Relaxed structures: Ti3Ta2NbRu6

In Ti3Ta2NbRu6, one Ta atom in 8 was replaced by Zr or W. All runs used one cell of 48 atoms, in which the atoms and the lattice relaxed.

Ti3Ta2NbRu6 (P-3m1), relaxed in r2SCAN:
{"group": "P-3m1", "cell": {"a": 4.4, "c": 10.798}, "sites": [["Nb", "1a", 0, 0, 0], ["Ru", "2c", 0, 0, 0.2516], ["Ru", "2d", "1/3", "2/3", 0.085], ["Ru", "2d", "1/3", "2/3", 0.583], ["Ta", "2d", "1/3", "2/3", 0.3329], ["Ti", "1b", 0, 0, 0.5], ["Ti", "2d", "1/3", "2/3", 0.8344]]}

Ti3Ta2NbRu6 (P-3m1), relaxed in PBEsol:
{"group": "P-3m1", "cell": {"a": 4.375, "c": 10.739}, "sites": [["Nb", "1a", 0, 0, 0], ["Ru", "2c", 0, 0, 0.2513], ["Ru", "2d", "1/3", "2/3", 0.0847], ["Ru", "2d", "1/3", "2/3", 0.5831], ["Ta", "2d", "1/3", "2/3", 0.3329], ["Ti", "1b", 0, 0, 0.5], ["Ti", "2d", "1/3", "2/3", 0.8346]]}

Ti3Ta2NbRu6 (P-3m1), relaxed in r2SCAN+rVV10+SOC:
{"group": "P-3m1", "cell": {"a": 4.389, "c": 10.767}, "sites": [["Nb", "1a", 0, 0, 0], ["Ru", "2c", 0, 0, 0.2516], ["Ru", "2d", "1/3", "2/3", 0.4169], ["Ru", "2d", "1/3", "2/3", 0.9149], ["Ta", "2d", "1/3", "2/3", 0.667], ["Ti", "1b", 0, 0, 0.5], ["Ti", "2d", "1/3", "2/3", 0.1656]]}

Ti3Ta2NbRu6 (P-3m1), relaxed in HSE06:
{"group": "P-3m1", "cell": {"a": 4.384, "c": 10.747}, "sites": [["Nb", "1a", 0, 0, 0], ["Ru", "2c", 0, 0, 0.2512], ["Ru", "2d", "1/3", "2/3", 0.4169], ["Ru", "2d", "1/3", "2/3", 0.9154], ["Ta", "2d", "1/3", "2/3", 0.6672], ["Ti", "1b", 0, 0, 0.5], ["Ti", "2d", "1/3", "2/3", 0.1652]]}

Ti3Ta2NbRu6 (P-3m1), relaxed in HISS:
{"group": "P-3m1", "cell": {"a": 4.373, "c": 10.722}, "sites": [["Nb", "1a", 0, 0, 0], ["Ru", "2c", 0, 0, 0.2513], ["Ru", "2d", "1/3", "2/3", 0.0846], ["Ru", "2d", "1/3", "2/3", 0.5831], ["Ta", "2d", "1/3", "2/3", 0.3329], ["Ti", "1b", 0, 0, 0.5], ["Ti", "2d", "1/3", "2/3", 0.8349]]}

Zr substituting for Ta in Ti3Ta2NbRu6 (P-3m1), 1 in 8, relaxed in r2SCAN:
{"group": "P3m1", "cell": {"a": 8.813, "c": 10.814}, "sites": [["Nb", "1c", "2/3", "1/3", 0.0008], ["Nb", "3d", 0.1666, 0.3332, 0.9998], ["Ru", "1a", 0, 0, 0.4133], ["Ru", "1a", 0, 0, 0.9197], ["Ru", "1b", "1/3", "2/3", 0.0842], ["Ru", "1b", "1/3", "2/3", 0.5819], ["Ru", "1c", "2/3", "1/3", 0.252], ["Ru", "1c", "2/3", "1/3", 0.7496], ["Ru", "3d", 0.0003, 0.5002, 0.4161], ["Ru", "3d", 0.1668, 0.3336, 0.2508], ["Ru", "3d", 0.1692, 0.3383, 0.7498], ["Ru", "3d", 0.3336, 0.1668, 0.0854], ["Ru", "3d", 0.3381, 0.1691, 0.5818], ["Ru", "3d", 0.5001, 0.0002, 0.9161], ["Ta", "1b", "1/3", "2/3", 0.3319], ["Ta", "3d", 0.3333, 0.1666, 0.3329], ["Ta", "3d", 0.5, 0.0001, 0.6671], ["Ti", "1a", 0, 0, 0.1657], ["Ti", "1b", "1/3", "2/3", 0.8336], ["Ti", "1c", "2/3", "1/3", 0.5004], ["Ti", "3d", 0.1677, 0.3355, 0.4989], ["Ti", "3d", 0.3355, 0.1677, 0.8356], ["Ti", "3d", 0.5001, 0.0001, 0.1657], ["Zr", "1a", 0, 0, 0.6673]]}

Zr substituting for Ta in Ti3Ta2NbRu6 (P-3m1), 1 in 8, relaxed in PBEsol:
{"group": "P3m1", "cell": {"a": 8.762, "c": 10.754}, "sites": [["Nb", "1c", "2/3", "1/3", 0.0008], ["Nb", "3d", 0.1666, 0.3333, 0.9998], ["Ru", "1a", 0, 0, 0.4134], ["Ru", "1a", 0, 0, 0.9197], ["Ru", "1b", "1/3", "2/3", 0.084], ["Ru", "1b", "1/3", "2/3", 0.582], ["Ru", "1c", "2/3", "1/3", 0.2516], ["Ru", "1c", "2/3", "1/3", 0.7499], ["Ru", "3d", 0.0004, 0.5002, 0.4161], ["Ru", "3d", 0.1668, 0.3336, 0.2505], ["Ru", "3d", 0.169, 0.3381, 0.75], ["Ru", "3d", 0.3336, 0.1668, 0.0851], ["Ru", "3d", 0.3379, 0.1689, 0.582], ["Ru", "3d", 0.5002, 0.0004, 0.9163], ["Ta", "1b", "1/3", "2/3", 0.332], ["Ta", "3d", 0.3333, 0.1666, 0.333], ["Ta", "3d", 0.5, 0.0001, 0.667], ["Ti", "1a", 0, 0, 0.1656], ["Ti", "1b", "1/3", "2/3", 0.8337], ["Ti", "1c", "2/3", "1/3", 0.5004], ["Ti", "3d", 0.1676, 0.3351, 0.499], ["Ti", "3d", 0.3351, 0.1676, 0.8355], ["Ti", "3d", 0.5, 0.0001, 0.1656], ["Zr", "1a", 0, 0, 0.6673]]}

Zr substituting for Ta in Ti3Ta2NbRu6 (P-3m1), 1 in 8, relaxed in HSE06:
{"group": "P3m1", "cell": {"a": 8.779, "c": 10.764}, "sites": [["Nb", "1c", "2/3", "1/3", 0.0007], ["Nb", "3d", 0.1667, 0.3334, 0.9998], ["Ru", "1a", 0, 0, 0.4137], ["Ru", "1a", 0, 0, 0.9196], ["Ru", "1b", "1/3", "2/3", 0.0841], ["Ru", "1b", "1/3", "2/3", 0.5823], ["Ru", "1c", "2/3", "1/3", 0.2516], ["Ru", "1c", "2/3", "1/3", 0.7494], ["Ru", "3d", 0.1666, 0.3333, 0.2505], ["Ru", "3d", 0.1689, 0.3377, 0.7501], ["Ru", "3d", 0.3333, 0.1667, 0.0851], ["Ru", "3d", 0.3377, 0.1688, 0.5819], ["Ru", "3d", 0.5001, 0.0001, 0.9161], ["Ru", "3d", 0.5001, 0.0002, 0.4162], ["Ta", "1b", "1/3", "2/3", 0.3319], ["Ta", "3d", 0, 0.5, 0.6672], ["Ta", "3d", 0.3332, 0.1666, 0.3328], ["Ti", "1a", 0, 0, 0.1655], ["Ti", "1b", "1/3", "2/3", 0.8339], ["Ti", "1c", "2/3", "1/3", 0.5005], ["Ti", "3d", 0.1679, 0.3358, 0.4989], ["Ti", "3d", 0.3357, 0.1679, 0.836], ["Ti", "3d", 0.5, 0, 0.1653], ["Zr", "1a", 0, 0, 0.6675]]}

Zr substituting for Ta in Ti3Ta2NbRu6 (P-3m1), 1 in 8, relaxed in HISS:
{"group": "P3m1", "cell": {"a": 8.761, "c": 10.737}, "sites": [["Nb", "1c", "2/3", "1/3", 0.0004], ["Nb", "3d", 0.1665, 0.333, 0.9999], ["Ru", "1a", 0, 0, 0.4136], ["Ru", "1a", 0, 0, 0.919], ["Ru", "1b", "1/3", "2/3", 0.0837], ["Ru", "1b", "1/3", "2/3", 0.5825], ["Ru", "1c", "2/3", "1/3", 0.2519], ["Ru", "1c", "2/3", "1/3", 0.7491], ["Ru", "3d", 0.0007, 0.5004, 0.9163], ["Ru", "3d", 0.1667, 0.3335, 0.2506], ["Ru", "3d", 0.1688, 0.3376, 0.75], ["Ru", "3d", 0.3332, 0.1666, 0.085], ["Ru", "3d", 0.3375, 0.1688, 0.5819], ["Ru", "3d", 0.5001, 0.0002, 0.4163], ["Ta", "1b", "1/3", "2/3", 0.3319], ["Ta", "3d", 0.3331, 0.1665, 0.3328], ["Ta", "3d", 0.5, 0, 0.6672], ["Ti", "1a", 0, 0, 0.1655], ["Ti", "1b", "1/3", "2/3", 0.8338], ["Ti", "1c", "2/3", "1/3", 0.5005], ["Ti", "3d", 0.168, 0.3359, 0.4988], ["Ti", "3d", 0.3362, 0.1681, 0.836], ["Ti", "3d", 0.5002, 0.0004, 0.1653], ["Zr", "1a", 0, 0, 0.6673]]}

W substituting for Ta in Ti3Ta2NbRu6 (P-3m1), 1 in 8, relaxed in r2SCAN:
{"group": "P3m1", "cell": {"a": 8.796, "c": 10.787}, "sites": [["Nb", "1c", "2/3", "1/3", 0.9985], ["Nb", "3d", 0.1665, 0.333, 0.9998], ["Ru", "1a", 0, 0, 0.417], ["Ru", "1a", 0, 0, 0.9185], ["Ru", "1b", "1/3", "2/3", 0.0861], ["Ru", "1b", "1/3", "2/3", 0.5826], ["Ru", "1c", "2/3", "1/3", 0.2514], ["Ru", "1c", "2/3", "1/3", 0.7486], ["Ru", "3d", 0.0005, 0.5002, 0.4173], ["Ru", "3d", 0.1666, 0.3332, 0.252], ["Ru", "3d", 0.1689, 0.3378, 0.7469], ["Ru", "3d", 0.3338, 0.1669, 0.085], ["Ru", "3d", 0.335, 0.1675, 0.5826], ["Ru", "3d", 0.5004, 0.0008, 0.9143], ["Ta", "1b", "1/3", "2/3", 0.3342], ["Ta", "3d", 0.3336, 0.1668, 0.3329], ["Ta", "3d", 0.5002, 0.0003, 0.6671], ["Ti", "1a", 0, 0, 0.1661], ["Ti", "1b", "1/3", "2/3", 0.8366], ["Ti", "1c", "2/3", "1/3", 0.4982], ["Ti", "3d", 0.1638, 0.3276, 0.5024], ["Ti", "3d", 0.3251, 0.1626, 0.8317], ["Ti", "3d", 0.5, 0.0001, 0.1653], ["W", "1a", 0, 0, 0.6706]]}

W substituting for Ta in Ti3Ta2NbRu6 (P-3m1), 1 in 8, relaxed in PBEsol:
{"group": "P3m1", "cell": {"a": 8.745, "c": 10.727}, "sites": [["Nb", "1c", "2/3", "1/3", 0.9984], ["Nb", "3d", 0.1665, 0.3329, 0.9998], ["Ru", "1a", 0, 0, 0.4171], ["Ru", "1a", 0, 0, 0.9189], ["Ru", "1b", "1/3", "2/3", 0.0857], ["Ru", "1b", "1/3", "2/3", 0.5828], ["Ru", "1c", "2/3", "1/3", 0.2512], ["Ru", "1c", "2/3", "1/3", 0.7488], ["Ru", "3d", 0.0004, 0.5002, 0.4172], ["Ru", "3d", 0.1667, 0.3334, 0.2517], ["Ru", "3d", 0.1688, 0.3377, 0.7472], ["Ru", "3d", 0.334, 0.167, 0.0846], ["Ru", "3d", 0.3347, 0.1673, 0.5828], ["Ru", "3d", 0.5004, 0.0008, 0.9145], ["Ta", "1b", "1/3", "2/3", 0.3342], ["Ta", "3d", 0.3334, 0.1667, 0.3328], ["Ta", "3d", 0.5002, 0.0005, 0.667], ["Ti", "1a", 0, 0, 0.166], ["Ti", "1b", "1/3", "2/3", 0.8367], ["Ti", "1c", "2/3", "1/3", 0.498], ["Ti", "3d", 0.164, 0.3279, 0.5023], ["Ti", "3d", 0.3255, 0.1628, 0.8321], ["Ti", "3d", 0.5, 0, 0.1652], ["W", "1a", 0, 0, 0.6706]]}

W substituting for Ta in Ti3Ta2NbRu6 (P-3m1), 1 in 8, relaxed in r2SCAN+rVV10+SOC:
{"group": "P3m1", "cell": {"a": 8.772, "c": 10.758}, "sites": [["Nb", "1c", "2/3", "1/3", 0.9984], ["Nb", "3d", 0.1665, 0.3329, 0.9997], ["Ru", "1a", 0, 0, 0.417], ["Ru", "1a", 0, 0, 0.9198], ["Ru", "1b", "1/3", "2/3", 0.0862], ["Ru", "1b", "1/3", "2/3", 0.5824], ["Ru", "1c", "2/3", "1/3", 0.2516], ["Ru", "1c", "2/3", "1/3", 0.7486], ["Ru", "3d", 0.0006, 0.5003, 0.4173], ["Ru", "3d", 0.1666, 0.3333, 0.252], ["Ru", "3d", 0.1693, 0.3386, 0.7465], ["Ru", "3d", 0.3341, 0.1671, 0.0851], ["Ru", "3d", 0.335, 0.1675, 0.5823], ["Ru", "3d", 0.5005, 0.0009, 0.9142], ["Ta", "1b", "1/3", "2/3", 0.334], ["Ta", "3d", 0.3337, 0.1668, 0.3329], ["Ta", "3d", 0.5003, 0.0005, 0.6671], ["Ti", "1a", 0, 0, 0.1664], ["Ti", "1b", "1/3", "2/3", 0.8364], ["Ti", "1c", "2/3", "1/3", 0.4983], ["Ti", "3d", 0, 0.5, 0.1653], ["Ti", "3d", 0.1639, 0.3277, 0.5024], ["Ti", "3d", 0.3244, 0.1622, 0.8317], ["W", "1a", 0, 0, 0.6716]]}

W substituting for Ta in Ti3Ta2NbRu6 (P-3m1), 1 in 8, relaxed in HSE06:
{"group": "P3m1", "cell": {"a": 8.758, "c": 10.747}, "sites": [["Nb", "1c", "2/3", "1/3", 0.0019], ["Nb", "3d", 0.1674, 0.3349, 0.0013], ["Ru", "1a", 0, 0, 0.414], ["Ru", "1a", 0, 0, 0.9159], ["Ru", "1b", "1/3", "2/3", 0.0853], ["Ru", "1b", "1/3", "2/3", 0.5831], ["Ru", "1c", "2/3", "1/3", 0.2528], ["Ru", "1c", "2/3", "1/3", 0.7487], ["Ru", "3d", 0.0001, 0.5, 0.4178], ["Ru", "3d", 0.1666, 0.3331, 0.252], ["Ru", "3d", 0.168, 0.336, 0.7496], ["Ru", "3d", 0.3317, 0.1659, 0.0839], ["Ru", "3d", 0.3391, 0.1696, 0.5827], ["Ru", "3d", 0.5004, 0.0008, 0.9141], ["Ta", "1b", "1/3", "2/3", 0.3335], ["Ta", "3d", 0.0009, 0.5005, 0.6673], ["Ta", "3d", 0.3331, 0.1665, 0.332], ["Ti", "1a", 0, 0, 0.1634], ["Ti", "1b", "1/3", "2/3", 0.8386], ["Ti", "1c", "2/3", "1/3", 0.4982], ["Ti", "3d", 0.1614, 0.3228, 0.5051], ["Ti", "3d", 0.3254, 0.1627, 0.831], ["Ti", "3d", 0.5005, 0.0009, 0.1641], ["W", "1a", 0, 0, 0.6621]]}

W substituting for Ta in Ti3Ta2NbRu6 (P-3m1), 1 in 8, relaxed in HISS:
{"group": "P3m1", "cell": {"a": 8.738, "c": 10.717}, "sites": [["Nb", "1c", "2/3", "1/3", 0.0024], ["Nb", "3d", 0.1674, 0.3349, 0.0014], ["Ru", "1a", 0, 0, 0.4135], ["Ru", "1a", 0, 0, 0.9162], ["Ru", "1b", "1/3", "2/3", 0.0848], ["Ru", "1b", "1/3", "2/3", 0.5834], ["Ru", "1c", "2/3", "1/3", 0.253], ["Ru", "1c", "2/3", "1/3", 0.7485], ["Ru", "3d", 0.1665, 0.333, 0.252], ["Ru", "3d", 0.168, 0.3359, 0.7498], ["Ru", "3d", 0.3318, 0.1659, 0.0836], ["Ru", "3d", 0.3386, 0.1693, 0.5827], ["Ru", "3d", 0.5001, 0.0003, 0.418], ["Ru", "3d", 0.5003, 0.0006, 0.9141], ["Ta", "1b", "1/3", "2/3", 0.3333], ["Ta", "3d", 0.0011, 0.5005, 0.6672], ["Ta", "3d", 0.3332, 0.1666, 0.332], ["Ti", "1a", 0, 0, 0.1634], ["Ti", "1b", "1/3", "2/3", 0.8382], ["Ti", "1c", "2/3", "1/3", 0.4983], ["Ti", "3d", 0.1615, 0.323, 0.5051], ["Ti", "3d", 0.3256, 0.1628, 0.8311], ["Ti", "3d", 0.5005, 0.001, 0.1641], ["W", "1a", 0, 0, 0.662]]}
